Relaxed structures: RuO4

Biaxial strain was applied to RuO4 in the (100) plane. Positive strain is tensile. The atoms and the rest of the lattice relaxed, so that the only stress is the imposed one.

RuO4 (C2/c), -1% biaxial strain in the (100) plane, relaxed in r2SCAN+D3(BJ) (VASP):
{"group": "C2/c", "cell": {"a": 9.168, "b": 4.264, "c": 8.188, "beta": 116.33}, "sites": [["O", "8f", 0.1185, 0.0172, 0.428], ["O", "8f", 0.119, 0.4746, 0.1905], ["Ru", "4e", 0, 0.246, 0.25]]}

RuO4 (C2/c), -1% biaxial strain in the (100) plane, relaxed in rev-vdW-DF2 (VASP):
{"group": "C2/c", "cell": {"a": 9.291, "b": 4.349, "c": 8.323, "beta": 116.27}, "sites": [["O", "8f", 0.1176, 0.0189, 0.4262], ["O", "8f", 0.1182, 0.4705, 0.1909], ["Ru", "4e", 0, 0.2448, 0.25]]}

RuO4 (C2/c), -2% biaxial strain in the (100) plane, relaxed in r2SCAN+D3(BJ) (VASP):
{"group": "C2/c", "cell": {"a": 9.195, "b": 4.221, "c": 8.105, "beta": 116.0}, "sites": [["O", "8f", 0.1182, 0.0162, 0.4289], ["O", "8f", 0.1185, 0.4776, 0.1892], ["Ru", "4e", 0, 0.247, 0.25]]}

RuO4 (C2/c), -2% biaxial strain in the (100) plane, relaxed in rev-vdW-DF2 (VASP):
{"group": "C2/c", "cell": {"a": 9.313, "b": 4.305, "c": 8.239, "beta": 115.94}, "sites": [["O", "8f", 0.1173, 0.0182, 0.427], ["O", "8f", 0.1177, 0.474, 0.1895], ["Ru", "4e", 0, 0.2462, 0.25]]}

RuO4 (C2/c), -3% biaxial strain in the (100) plane, relaxed in r2SCAN+D3(BJ) (VASP):
{"group": "C2/c", "cell": {"a": 9.218, "b": 4.178, "c": 8.022, "beta": 115.67}, "sites": [["O", "8f", 0.118, 0.0149, 0.4298], ["O", "8f", 0.1181, 0.4804, 0.1878], ["Ru", "4e", 0, 0.2478, 0.25]]}

RuO4 (C2/c), -3% biaxial strain in the (100) plane, relaxed in rev-vdW-DF2 (VASP):
{"group": "C2/c", "cell": {"a": 9.333, "b": 4.261, "c": 8.155, "beta": 115.6}, "sites": [["O", "8f", 0.1171, 0.0174, 0.4279], ["O", "8f", 0.1173, 0.4773, 0.1882], ["Ru", "4e", 0, 0.2475, 0.25]]}

RuO4 (C2/c), -3% biaxial strain in the (100) plane, other dimensions held, relaxed in r2SCAN+D3(BJ) (VASP):
{"group": "C2/c", "cell": {"a": 9.088, "b": 4.178, "c": 8.022, "beta": 115.98}, "sites": [["O", "8f", 0.1196, 0.0135, 0.4306], ["O", "8f", 0.1199, 0.4796, 0.1886], ["Ru", "4e", 0, 0.2467, 0.25]]}

RuO4 (C2/c), -3% biaxial strain in the (100) plane, other dimensions held, relaxed in rev-vdW-DF2 (VASP):
{"group": "C2/c", "cell": {"a": 9.212, "b": 4.261, "c": 8.155, "beta": 115.9}, "sites": [["O", "8f", 0.1186, 0.0159, 0.4287], ["O", "8f", 0.119, 0.4762, 0.1889], ["Ru", "4e", 0, 0.2461, 0.25]]}
